Relaxed structures: CoNi7Si2Ge2

Hydrostatic pressure was applied to CoNi7Si2Ge2. The atoms and the lattice relaxed at each pressure.

CoNi7Si2Ge2 (Pm), at 5 GPa, relaxed in r2SCAN (VASP):
{"group": "Pm", "cell": {"a": 4.987, "b": 3.686, "c": 7.063, "beta": 90.46}, "sites": [["Co", "1b", 0.0511, 0.5, 0.7865], ["Ge", "1a", 0.8, 0, 0.885], ["Ge", "1b", 0.2078, 0.5, 0.1117], ["Ni", "1a", 0.3393, 0, 0.9337], ["Ni", "1a", 0.4557, 0, 0.2998], ["Ni", "1a", 0.8277, 0, 0.5577], ["Ni", "1a", 0.9482, 0, 0.2157], ["Ni", "1b", 0.1664, 0.5, 0.4412], ["Ni", "1b", 0.5423, 0.5, 0.701], ["Ni", "1b", 0.6707, 0.5, 0.0651], ["Si", "1a", 0.2807, 0, 0.6146], ["Si", "1b", 0.7102, 0.5, 0.388]]}

CoNi7Si2Ge2 (Pm), at 5 GPa, relaxed in PBEsol (VASP):
{"group": "Pm", "cell": {"a": 4.952, "b": 3.689, "c": 7.063, "beta": 90.56}, "sites": [["Co", "1b", 0.051, 0.5, 0.7846], ["Ge", "1a", 0.8031, 0, 0.8861], ["Ge", "1b", 0.2049, 0.5, 0.1106], ["Ni", "1a", 0.3387, 0, 0.9334], ["Ni", "1a", 0.4548, 0, 0.2968], ["Ni", "1a", 0.8257, 0, 0.5581], ["Ni", "1a", 0.948, 0, 0.2179], ["Ni", "1b", 0.1681, 0.5, 0.4408], ["Ni", "1b", 0.5432, 0.5, 0.704], ["Ni", "1b", 0.6718, 0.5, 0.0652], ["Si", "1a", 0.284, 0, 0.6132], ["Si", "1b", 0.7067, 0.5, 0.3893]]}

CoNi7Si2Ge2 (Pm), at 10 GPa, relaxed in r2SCAN (VASP):
{"group": "Pm", "cell": {"a": 4.929, "b": 3.67, "c": 7.024, "beta": 90.51}, "sites": [["Co", "1b", 0.0514, 0.5, 0.7848], ["Ge", "1a", 0.8023, 0, 0.8858], ["Ge", "1b", 0.2051, 0.5, 0.111], ["Ni", "1a", 0.3385, 0, 0.9337], ["Ni", "1a", 0.4547, 0, 0.2975], ["Ni", "1a", 0.8265, 0, 0.558], ["Ni", "1a", 0.9477, 0, 0.2173], ["Ni", "1b", 0.1678, 0.5, 0.4409], ["Ni", "1b", 0.5435, 0.5, 0.7033], ["Ni", "1b", 0.6713, 0.5, 0.0651], ["Si", "1a", 0.2839, 0, 0.6136], ["Si", "1b", 0.7072, 0.5, 0.3889]]}

CoNi7Si2Ge2 (Pm), at 10 GPa, relaxed in PBEsol (VASP):
{"group": "Pm", "cell": {"a": 4.903, "b": 3.671, "c": 7.021, "beta": 90.6}, "sites": [["Co", "1b", 0.0514, 0.5, 0.7833], ["Ge", "1a", 0.8049, 0, 0.8868], ["Ge", "1b", 0.203, 0.5, 0.11], ["Ni", "1a", 0.3384, 0, 0.9333], ["Ni", "1a", 0.454, 0, 0.2951], ["Ni", "1a", 0.8248, 0, 0.5584], ["Ni", "1a", 0.9476, 0, 0.2191], ["Ni", "1b", 0.1688, 0.5, 0.4405], ["Ni", "1b", 0.5441, 0.5, 0.7057], ["Ni", "1b", 0.6721, 0.5, 0.0653], ["Si", "1a", 0.2864, 0, 0.6124], ["Si", "1b", 0.7044, 0.5, 0.39]]}

CoNi7Si2Ge2 (Pm), at 15 GPa, relaxed in r2SCAN (VASP):
{"group": "Pm", "cell": {"a": 4.882, "b": 3.654, "c": 6.986, "beta": 90.56}, "sites": [["Co", "1b", 0.0517, 0.5, 0.7834], ["Ge", "1a", 0.8044, 0, 0.8866], ["Ge", "1b", 0.2033, 0.5, 0.1104], ["Ni", "1a", 0.3382, 0, 0.9335], ["Ni", "1a", 0.454, 0, 0.2956], ["Ni", "1a", 0.8254, 0, 0.5584], ["Ni", "1a", 0.9474, 0, 0.2186], ["Ni", "1b", 0.1685, 0.5, 0.4406], ["Ni", "1b", 0.5443, 0.5, 0.7052], ["Ni", "1b", 0.6718, 0.5, 0.0652], ["Si", "1a", 0.2863, 0, 0.6126], ["Si", "1b", 0.7048, 0.5, 0.3897]]}

CoNi7Si2Ge2 (Pm), at 15 GPa, relaxed in PBEsol (VASP):
{"group": "Pm", "cell": {"a": 4.861, "b": 3.653, "c": 6.983, "beta": 90.64}, "sites": [["Co", "1b", 0.0517, 0.5, 0.7823], ["Ge", "1a", 0.8065, 0, 0.8875], ["Ge", "1b", 0.2015, 0.5, 0.1095], ["Ni", "1a", 0.3382, 0, 0.9332], ["Ni", "1a", 0.4534, 0, 0.2937], ["Ni", "1a", 0.8242, 0, 0.5588], ["Ni", "1a", 0.9473, 0, 0.2201], ["Ni", "1b", 0.1693, 0.5, 0.4402], ["Ni", "1b", 0.5448, 0.5, 0.707], ["Ni", "1b", 0.6723, 0.5, 0.0654], ["Si", "1a", 0.2884, 0, 0.6117], ["Si", "1b", 0.7025, 0.5, 0.3906]]}
